Relaxed structures: BSe

A second layer was laid on a sheet of BSe, in different stackings. The atoms and the in-plane lattice relaxed, and the threefold axis kept the layers from sliding.

A sheet of BSe, relaxed in HSE06+D3 (VASP):
4
Lattice="1.6097 -2.7881 0 1.6097 2.7881 0 0 0 16.6159" pbc="T T F"
Se 1.599 -0.935 6.526
B 3.209 -0.006 7.452
B 3.209 -0.006 9.164
Se 1.599 -0.935 10.09

A sheet of BSe, relaxed in rVV10 (our DFT code):
4
Lattice="1.6374 -2.8361 0 1.6374 2.8361 0 0 0 16.6159" pbc="T T F"
Se 1.627 -0.951 6.499
B 3.264 -0.006 7.453
B 3.264 -0.006 9.163
Se 1.627 -0.951 10.117

A sheet of BSe, relaxed in r2SCAN+D3(BJ) (our DFT code):
4
Lattice="1.6172 -2.801 0 1.6172 2.801 0 0 0 16.6159" pbc="T T F"
Se 1.607 -0.94 6.518
B 3.224 -0.006 7.454
B 3.224 -0.006 9.162
Se 1.607 -0.94 10.098

A sheet of BSe, relaxed in LDA (VASP):
4
Lattice="1.6011 -2.7732 0 1.6011 2.7732 0 0 0 16.6159" pbc="T T F"
Se 1.591 -0.93 6.525
B 3.192 -0.006 7.459
B 3.192 -0.006 9.157
Se 1.591 -0.93 10.091

A sheet of BSe, relaxed in r2SCAN+rVV10 (our DFT code):
4
Lattice="1.6179 -2.8023 0 1.6179 2.8023 0 0 0 16.6159" pbc="T T F"
Se 1.607 -0.94 6.517
B 3.225 -0.006 7.453
B 3.225 -0.006 9.163
Se 1.607 -0.94 10.099

A sheet of BSe, two layers, parallel, Se over B, relaxed in HSE06+D3 (VASP):
8
Lattice="1.6093 -2.7874 0 1.6093 2.7874 0 0 0 23.166" pbc="T T F"
Se 1.609 -0.929 6.124
B 0 0 7.05
B 0 0 8.761
Se 1.609 -0.929 9.687
Se 0 0 13.479
B 1.609 0.929 14.405
B 1.609 0.929 16.116
Se 0 0 17.042

A sheet of BSe, two layers, parallel, Se over B, relaxed in rVV10 (our DFT code):
8
Lattice="1.6382 -2.8374 0 1.6382 2.8374 0 0 0 23.166" pbc="T T F"
Se 1.638 -0.946 6.189
B 0 0 7.143
B 0 0 8.852
Se 1.638 -0.946 9.806
Se 0 0 13.36
B 1.638 0.946 14.314
B 1.638 0.946 16.023
Se 0 0 16.977

A sheet of BSe, two layers, parallel, Se over B, relaxed in r2SCAN+D3(BJ) (our DFT code):
8
Lattice="1.6169 -2.8006 0 1.6169 2.8006 0 0 0 23.166" pbc="T T F"
Se 1.617 -0.934 6.201
B 0 0 7.137
B 0 0 8.845
Se 1.617 -0.934 9.779
Se 0 0 13.387
B 1.617 0.934 14.321
B 1.617 0.934 16.029
Se 0 0 16.965

A sheet of BSe, two layers, parallel, Se over B, relaxed in LDA (VASP):
8
Lattice="1.602 -2.7747 0 1.602 2.7747 0 0 0 23.166" pbc="T T F"
Se 1.602 -0.925 6.255
B 0 0 7.189
B 0 0 8.886
Se 1.602 -0.925 9.821
Se 0 0 13.346
B 1.602 0.925 14.28
B 1.602 0.925 15.977
Se 0 0 16.911

A sheet of BSe, two layers, parallel, Se over B, relaxed in r2SCAN+rVV10 (our DFT code):
8
Lattice="1.6183 -2.803 0 1.6183 2.803 0 0 0 23.166" pbc="T T F"
Se 1.618 -0.934 6.195
B 0 0 7.131
B 0 0 8.84
Se 1.618 -0.934 9.777
Se 0 0 13.389
B 1.618 0.934 14.326
B 1.618 0.934 16.035
Se 0 0 16.971

A sheet of BSe, two layers, turned 180°, Se over B, relaxed in HSE06+D3 (VASP):
8
Lattice="1.6092 -2.7872 0 1.6092 2.7872 0 0 0 23.166" pbc="T T F"
Se 1.609 -0.929 6.132
B 0 0 7.058
B 0 0 8.769
Se 1.609 -0.929 9.695
Se 0 0 13.471
B 1.609 -0.929 14.397
B 1.609 -0.929 16.108
Se 0 0 17.034

A sheet of BSe, two layers, turned 180°, Se over B, relaxed in rVV10 (our DFT code):
8
Lattice="1.638 -2.837 0 1.638 2.837 0 0 0 23.166" pbc="T T F"
Se 1.638 -0.946 6.19
B 0 0 7.145
B 0 0 8.854
Se 1.638 -0.946 9.808
Se 0 0 13.358
B 1.638 -0.946 14.312
B 1.638 -0.946 16.021
Se 0 0 16.976

A sheet of BSe, two layers, turned 180°, Se over B, relaxed in r2SCAN+D3(BJ) (our DFT code):
8
Lattice="1.6168 -2.8004 0 1.6168 2.8004 0 0 0 23.166" pbc="T T F"
Se 1.617 -0.933 6.207
B 0 0 7.142
B 0 0 8.85
Se 1.617 -0.933 9.785
Se 0 0 13.381
B 1.617 -0.933 14.316
B 1.617 -0.933 16.024
Se 0 0 16.959

A sheet of BSe, two layers, turned 180°, Se over B, relaxed in LDA (VASP):
8
Lattice="1.6015 -2.7738 0 1.6015 2.7738 0 0 0 23.166" pbc="T T F"
Se 1.601 -0.925 6.265
B 0 0 7.198
B 0 0 8.896
Se 1.601 -0.925 9.83
Se 0 0 13.336
B 1.601 -0.925 14.27
B 1.601 -0.925 15.968
Se 0 0 16.901

A sheet of BSe, two layers, turned 180°, Se over B, relaxed in r2SCAN+rVV10 (our DFT code):
8
Lattice="1.6182 -2.8029 0 1.6182 2.8029 0 0 0 23.166" pbc="T T F"
Se 1.618 -0.934 6.201
B 0 0 7.137
B 0 0 8.847
Se 1.618 -0.934 9.784
Se 0 0 13.382
B 1.618 -0.934 14.319
B 1.618 -0.934 16.029
Se 0 0 16.965

A sheet of BSe, two layers, turned 180°, Se over Se, relaxed in HSE06+D3 (VASP):
8
Lattice="1.6091 -2.787 0 1.6091 2.787 0 0 0 23.866" pbc="T T F"
Se 1.609 -0.929 6.295
B 0 0 7.221
B 0 0 8.932
Se 1.609 -0.929 9.859
Se 1.609 -0.929 14.007
B 1.609 0.929 14.934
B 1.609 0.929 16.645
Se 1.609 -0.929 17.571

A sheet of BSe, two layers, turned 180°, Se over Se, relaxed in rVV10 (our DFT code):
8
Lattice="1.6373 -2.8359 0 1.6373 2.8359 0 0 0 23.866" pbc="T T F"
Se 1.637 -0.945 6.319
B 0 0 7.273
B 0 0 8.983
Se 1.637 -0.945 9.939
Se 1.637 -0.945 13.927
B 1.637 0.945 14.883
B 1.637 0.945 16.593
Se 1.637 -0.945 17.547

A sheet of BSe, two layers, turned 180°, Se over Se, relaxed in r2SCAN+D3(BJ) (our DFT code):
8
Lattice="1.6164 -2.7997 0 1.6164 2.7997 0 0 0 23.866" pbc="T T F"
Se 1.616 -0.933 6.308
B 0 0 7.244
B 0 0 8.952
Se 1.616 -0.933 9.888
Se 1.616 -0.933 13.978
B 1.616 0.933 14.914
B 1.616 0.933 16.622
Se 1.616 -0.933 17.558

A sheet of BSe, two layers, turned 180°, Se over Se, relaxed in LDA (VASP):
8
Lattice="1.6012 -2.7734 0 1.6012 2.7734 0 0 0 23.866" pbc="T T F"
Se 1.601 -0.924 6.3
B 0 0 7.234
B 0 0 8.932
Se 1.601 -0.924 9.867
Se 1.601 -0.924 13.999
B 1.601 0.924 14.934
B 1.601 0.924 16.632
Se 1.601 -0.924 17.566

A sheet of BSe, two layers, turned 180°, Se over Se, relaxed in r2SCAN+rVV10 (our DFT code):
8
Lattice="1.6177 -2.8019 0 1.6177 2.8019 0 0 0 23.866" pbc="T T F"
Se 1.618 -0.934 6.296
B 0 0 7.232
B 0 0 8.941
Se 1.618 -0.934 9.878
Se 1.618 -0.934 13.988
B 1.618 0.934 14.925
B 1.618 0.934 16.634
Se 1.618 -0.934 17.57

A sheet of BSe, two layers, turned 180°, Se over a hollow, relaxed in LDA (VASP):
8
Lattice="1.6021 -2.775 0 1.6021 2.775 0 0 0 23.166" pbc="T T F"
Se 1.602 -0.925 6.232
B 0 0 7.165
B 0 0 8.863
Se 1.602 -0.925 9.797
Se 1.602 0.925 13.369
B 0 0 14.303
B 0 0 16.001
Se 1.602 0.925 16.934

A sheet of BSe, two layers, turned 180°, Se over a hollow, relaxed in r2SCAN+rVV10 (our DFT code):
8
Lattice="1.6184 -2.8032 0 1.6184 2.8032 0 0 0 23.166" pbc="T T F"
Se 1.618 -0.934 6.18
B 0 0 7.116
B 0 0 8.826
Se 1.618 -0.934 9.762
Se 1.618 0.934 13.404
B 0 0 14.34
B 0 0 16.05
Se 1.618 0.934 16.986
